Relaxed structures: Pt3AuZn2

In Pt3AuZn2, a fraction x of the Pt atoms was replaced by Rh. Every composition used one cell of 12 atoms with 6 of these sites, and the atoms and the lattice relaxed.

Pt3AuZn2 (P4/mmm), relaxed in SOGGA (VASP):
{"group": "P4/mmm", "cell": {"a": 2.826, "c": 10.865}, "sites": [["Au", "1d", 0.5, 0.5, 0.5], ["Pt", "1a", 0, 0, 0], ["Pt", "2g", 0, 0, 0.3147], ["Zn", "2h", 0.5, 0.5, 0.1597]]}

Pt3AuZn2 (P4/mmm), relaxed in HSE06 (our DFT code):
{"group": "P4/mmm", "cell": {"a": 2.87, "c": 10.895}, "sites": [["Au", "1d", 0.5, 0.5, 0.5], ["Pt", "1a", 0, 0, 0], ["Pt", "2g", 0, 0, 0.3132], ["Zn", "2h", 0.5, 0.5, 0.1599]]}

Pt3AuZn2 (P4/mmm), relaxed in HISS (our DFT code):
{"group": "P4/mmm", "cell": {"a": 2.86, "c": 10.877}, "sites": [["Au", "1d", 0.5, 0.5, 0.5], ["Pt", "1a", 0, 0, 0], ["Pt", "2g", 0, 0, 0.3124], ["Zn", "2h", 0.5, 0.5, 0.1595]]}

Pt2RhAuZn2 (I4/mmm), relaxed in PBEsol (our DFT code):
{"group": "I4/mmm", "cell": {"a": 4.043, "c": 21.111}, "sites": [["Au", "4d", 0, 0.5, 0.25], ["Pt", "2a", 0, 0, 0], ["Pt", "2b", 0, 0, 0.5], ["Pt", "4e", 0, 0, 0.3429], ["Rh", "4e", 0, 0, 0.1572], ["Zn", "8g", 0, 0.5, 0.0808]]}

Pt2RhAuZn2 (I4/mmm), relaxed in SOGGA (VASP):
{"group": "I4/mmm", "cell": {"a": 4.018, "c": 21.148}, "sites": [["Au", "4d", 0, 0.5, 0.25], ["Pt", "2a", 0, 0, 0], ["Pt", "2b", 0, 0, 0.5], ["Pt", "4e", 0, 0, 0.3424], ["Rh", "4e", 0, 0, 0.1579], ["Zn", "8g", 0, 0.5, 0.0808]]}

Pt2RhAuZn2 (I4/mmm), relaxed in r2SCAN+SOC (our DFT code):
{"group": "I4/mmm", "cell": {"a": 4.057, "c": 21.28}, "sites": [["Au", "4d", 0, 0.5, 0.25], ["Pt", "2a", 0, 0, 0], ["Pt", "2b", 0, 0, 0.5], ["Pt", "4e", 0, 0, 0.3431], ["Rh", "4e", 0, 0, 0.1566], ["Zn", "8g", 0, 0.5, 0.0806]]}

Pt2RhAuZn2 (I4/mmm), relaxed in HISS (our DFT code) (doubtful: it relaxed to a cell whose proportions differ from the given one's by over 8%):
{"group": "I4/mmm", "cell": {"a": 4.206, "c": 19.747}, "sites": [["Au", "4d", 0, 0.5, 0.25], ["Pt", "2a", 0, 0, 0], ["Pt", "2b", 0, 0, 0.5], ["Pt", "4e", 0, 0, 0.345], ["Rh", "4e", 0, 0, 0.1536], ["Zn", "8g", 0, 0.5, 0.081]]}

Rh3Pt3Au2Zn4 (I4/mmm), relaxed in PBEsol (our DFT code):
{"group": "I4/mmm", "cell": {"a": 4.173, "c": 19.617}, "sites": [["Au", "4d", 0, 0.5, 0.25], ["Pt", "2b", 0, 0, 0.5], ["Pt", "4e", 0, 0, 0.1541], ["Rh", "2a", 0, 0, 0], ["Rh", "4e", 0, 0, 0.3453], ["Zn", "8g", 0, 0.5, 0.0787]]}

Rh3Pt3Au2Zn4 (I4/mmm), relaxed in SOGGA (VASP):
{"group": "I4/mmm", "cell": {"a": 4.157, "c": 19.557}, "sites": [["Au", "4d", 0, 0.5, 0.25], ["Pt", "2b", 0, 0, 0.5], ["Pt", "4e", 0, 0, 0.1546], ["Rh", "2a", 0, 0, 0], ["Rh", "4e", 0, 0, 0.3448], ["Zn", "8g", 0, 0.5, 0.0788]]}

Rh3Pt3Au2Zn4 (I4/mmm), relaxed in r2SCAN+SOC (our DFT code):
{"group": "I4/mmm", "cell": {"a": 4.196, "c": 19.689}, "sites": [["Au", "4d", 0, 0.5, 0.25], ["Pt", "2b", 0, 0, 0.5], ["Pt", "4e", 0, 0, 0.1538], ["Rh", "2a", 0, 0, 0], ["Rh", "4e", 0, 0, 0.3458], ["Zn", "8g", 0, 0.5, 0.0785]]}

Rh3Pt3Au2Zn4 (I4/mmm), relaxed in HSE06 (our DFT code):
{"group": "I4/mmm", "cell": {"a": 4.225, "c": 19.534}, "sites": [["Au", "4d", 0, 0.5, 0.25], ["Pt", "2b", 0, 0, 0.5], ["Pt", "4e", 0, 0, 0.1539], ["Rh", "2a", 0, 0, 0], ["Rh", "4e", 0, 0, 0.3461], ["Zn", "8g", 0, 0.5, 0.0789]]}

Rh3Pt3Au2Zn4 (I4/mmm), relaxed in HISS (our DFT code):
{"group": "I4/mmm", "cell": {"a": 4.22, "c": 19.415}, "sites": [["Au", "4d", 0, 0.5, 0.25], ["Pt", "2b", 0, 0, 0.5], ["Pt", "4e", 0, 0, 0.1532], ["Rh", "2a", 0, 0, 0], ["Rh", "4e", 0, 0, 0.3471], ["Zn", "8g", 0, 0.5, 0.0787]]}

Rh5PtAu2Zn4 (I4/mmm), relaxed in PBEsol (our DFT code):
{"group": "I4/mmm", "cell": {"a": 4.175, "c": 19.268}, "sites": [["Au", "4d", 0, 0.5, 0.25], ["Pt", "2b", 0, 0, 0.5], ["Rh", "2a", 0, 0, 0], ["Rh", "4e", 0, 0, 0.1561], ["Rh", "4e", 0, 0, 0.3441], ["Zn", "8g", 0, 0.5, 0.0799]]}

Rh5PtAu2Zn4 (I4/mmm), relaxed in SOGGA (VASP):
{"group": "I4/mmm", "cell": {"a": 4.161, "c": 19.206}, "sites": [["Au", "4d", 0, 0.5, 0.25], ["Pt", "2b", 0, 0, 0.5], ["Rh", "2a", 0, 0, 0], ["Rh", "4e", 0, 0, 0.1566], ["Rh", "4e", 0, 0, 0.3436], ["Zn", "8g", 0, 0.5, 0.08]]}

Rh5PtAu2Zn4 (I4/mmm), relaxed in r2SCAN+SOC (our DFT code):
{"group": "I4/mmm", "cell": {"a": 4.195, "c": 19.376}, "sites": [["Au", "4d", 0, 0.5, 0.25], ["Pt", "2b", 0, 0, 0.5], ["Rh", "2a", 0, 0, 0], ["Rh", "4e", 0, 0, 0.1555], ["Rh", "4e", 0, 0, 0.3449], ["Zn", "8g", 0, 0.5, 0.0797]]}

Rh5PtAu2Zn4 (I4/mmm), relaxed in HISS (our DFT code):
{"group": "I4/mmm", "cell": {"a": 4.201, "c": 19.275}, "sites": [["Au", "4d", 0, 0.5, 0.25], ["Pt", "2b", 0, 0, 0.5], ["Rh", "2a", 0, 0, 0], ["Rh", "4e", 0, 0, 0.1539], ["Rh", "4e", 0, 0, 0.3466], ["Zn", "8g", 0, 0.5, 0.0798]]}

Rh3AuZn2 (P4/mmm), relaxed in r2SCAN (our DFT code):
{"group": "P4/mmm", "cell": {"a": 2.971, "c": 9.608}, "sites": [["Au", "1d", 0.5, 0.5, 0.5], ["Rh", "1a", 0, 0, 0], ["Rh", "2g", 0, 0, 0.3085], ["Zn", "2h", 0.5, 0.5, 0.156]]}

Rh3AuZn2 (P4/mmm), relaxed in PBEsol (our DFT code):
{"group": "P4/mmm", "cell": {"a": 2.959, "c": 9.517}, "sites": [["Au", "1d", 0.5, 0.5, 0.5], ["Rh", "1a", 0, 0, 0], ["Rh", "2g", 0, 0, 0.3109], ["Zn", "2h", 0.5, 0.5, 0.1566]]}

Rh3AuZn2 (P4/mmm), relaxed in SOGGA (VASP):
{"group": "P4/mmm", "cell": {"a": 2.951, "c": 9.472}, "sites": [["Au", "1d", 0.5, 0.5, 0.5], ["Rh", "1a", 0, 0, 0], ["Rh", "2g", 0, 0, 0.3121], ["Zn", "2h", 0.5, 0.5, 0.1569]]}

Rh3AuZn2 (P4/mmm), relaxed in r2SCAN+SOC (our DFT code):
{"group": "P4/mmm", "cell": {"a": 2.968, "c": 9.601}, "sites": [["Au", "1d", 0.5, 0.5, 0.5], ["Rh", "1a", 0, 0, 0], ["Rh", "2g", 0, 0, 0.3095], ["Zn", "2h", 0.5, 0.5, 0.1562]]}

Rh3AuZn2 (P4/mmm), relaxed in HSE06 (our DFT code):
{"group": "P4/mmm", "cell": {"a": 2.971, "c": 9.636}, "sites": [["Au", "1d", 0.5, 0.5, 0.5], ["Rh", "1a", 0, 0, 0], ["Rh", "2g", 0, 0, 0.3077], ["Zn", "2h", 0.5, 0.5, 0.1568]]}

Rh3AuZn2 (P4/mmm), relaxed in HISS (our DFT code):
{"group": "P4/mmm", "cell": {"a": 2.957, "c": 9.649}, "sites": [["Au", "1d", 0.5, 0.5, 0.5], ["Rh", "1a", 0, 0, 0], ["Rh", "2g", 0, 0, 0.3061], ["Zn", "2h", 0.5, 0.5, 0.1562]]}
